Relaxed structures: Cu3AsSe4

In Cu3AsSe4, one As atom in 4 was replaced by Ag or Cd. All runs used one cell of 32 atoms, in which the atoms and the lattice relaxed.

Cu3AsSe4 (I-42m), relaxed in SG4 (VASP):
{"group": "I-42m", "cell": {"a": 5.533, "c": 10.97}, "sites": [["As", "2b", 0, 0, 0.5], ["Cu", "2a", 0, 0, 0], ["Cu", "4d", 0, 0.5, 0.25], ["Se", "8i", 0.2431, 0.2431, 0.87]]}

Ag substituting for As in Cu3AsSe4 (I-42m), 1 in 4, relaxed in r2SCAN (VASP):
{"group": "I-4m2", "cell": {"a": 7.859, "c": 22.191}, "sites": [["Ag", "2a", 0, 0, 0], ["As", "2b", 0, 0, 0.5], ["As", "2c", 0, 0.5, 0.25], ["As", "2d", 0, 0.5, 0.75], ["Cu", "4e", 0, 0, 0.2452], ["Cu", "4f", 0, 0.5, 0.5027], ["Cu", "16j", 0.2438, 0.2519, 0.625], ["Se", "8i", 0, 0.2388, 0.6883], ["Se", "8i", 0, 0.2492, 0.1827], ["Se", "8i", 0, 0.2547, 0.436], ["Se", "8i", 0, 0.2626, 0.9331]]}

Ag substituting for As in Cu3AsSe4 (I-42m), 1 in 4, relaxed in PBEsol (Quantum ESPRESSO):
{"group": "I-4m2", "cell": {"a": 7.803, "c": 21.97}, "sites": [["Ag", "2a", 0, 0, 0], ["As", "2b", 0, 0, 0.5], ["As", "2c", 0, 0.5, 0.25], ["As", "2d", 0, 0.5, 0.75], ["Cu", "4e", 0, 0, 0.2459], ["Cu", "4f", 0, 0.5, 0.5026], ["Cu", "16j", 0.2448, 0.2507, 0.6248], ["Se", "8i", 0, 0.2356, 0.6869], ["Se", "8i", 0, 0.245, 0.1823], ["Se", "8i", 0, 0.2592, 0.4355], ["Se", "8i", 0, 0.2622, 0.9333]]}

Ag substituting for As in Cu3AsSe4 (I-42m), 1 in 4, relaxed in SG4 (VASP):
{"group": "I-4m2", "cell": {"a": 7.805, "c": 21.972}, "sites": [["Ag", "2a", 0, 0, 0], ["As", "2b", 0, 0, 0.5], ["As", "2c", 0, 0.5, 0.25], ["As", "2d", 0, 0.5, 0.75], ["Cu", "4e", 0, 0, 0.245], ["Cu", "4f", 0, 0.5, 0.5026], ["Cu", "16j", 0.2438, 0.2506, 0.6249], ["Se", "8i", 0, 0.2362, 0.6876], ["Se", "8i", 0, 0.247, 0.1822], ["Se", "8i", 0, 0.2578, 0.4357], ["Se", "8i", 0, 0.2619, 0.9331]]}

Cd substituting for As in Cu3AsSe4 (I-42m), 1 in 4, relaxed in r2SCAN (VASP):
{"group": "I-4m2", "cell": {"a": 7.861, "c": 22.335}, "sites": [["As", "2b", 0, 0, 0.5], ["As", "2c", 0, 0.5, 0.25], ["As", "2d", 0, 0.5, 0.75], ["Cd", "2a", 0, 0, 0], ["Cu", "4e", 0, 0, 0.244], ["Cu", "4f", 0, 0.5, 0.5021], ["Cu", "16j", 0.2431, 0.2483, 0.6256], ["Se", "8i", 0, 0.2371, 0.6895], ["Se", "8i", 0, 0.2505, 0.1824], ["Se", "8i", 0, 0.2549, 0.4362], ["Se", "8i", 0, 0.266, 0.9309]]}

Cd substituting for As in Cu3AsSe4 (I-42m), 1 in 4, relaxed in PBEsol (Quantum ESPRESSO):
{"group": "I-4m2", "cell": {"a": 7.805, "c": 22.1}, "sites": [["As", "2b", 0, 0, 0.5], ["As", "2c", 0, 0.5, 0.25], ["As", "2d", 0, 0.5, 0.75], ["Cd", "2a", 0, 0, 0], ["Cu", "4e", 0, 0, 0.2439], ["Cu", "4f", 0, 0.5, 0.5015], ["Cu", "16j", 0.2432, 0.248, 0.6257], ["Se", "8i", 0, 0.2333, 0.6885], ["Se", "8i", 0, 0.2467, 0.1817], ["Se", "8i", 0, 0.2585, 0.4354], ["Se", "8i", 0, 0.2671, 0.931]]}

Cd substituting for As in Cu3AsSe4 (I-42m), 1 in 4, relaxed in SG4 (VASP):
{"group": "I-4m2", "cell": {"a": 7.805, "c": 22.128}, "sites": [["As", "2b", 0, 0, 0.5], ["As", "2c", 0, 0.5, 0.25], ["As", "2d", 0, 0.5, 0.75], ["Cd", "2a", 0, 0, 0], ["Cu", "4e", 0, 0, 0.2428], ["Cu", "4f", 0, 0.5, 0.5016], ["Cu", "16j", 0.2419, 0.2477, 0.6259], ["Se", "8i", 0, 0.2336, 0.6894], ["Se", "8i", 0, 0.2491, 0.1814], ["Se", "8i", 0, 0.2572, 0.4357], ["Se", "8i", 0, 0.2671, 0.9307]]}
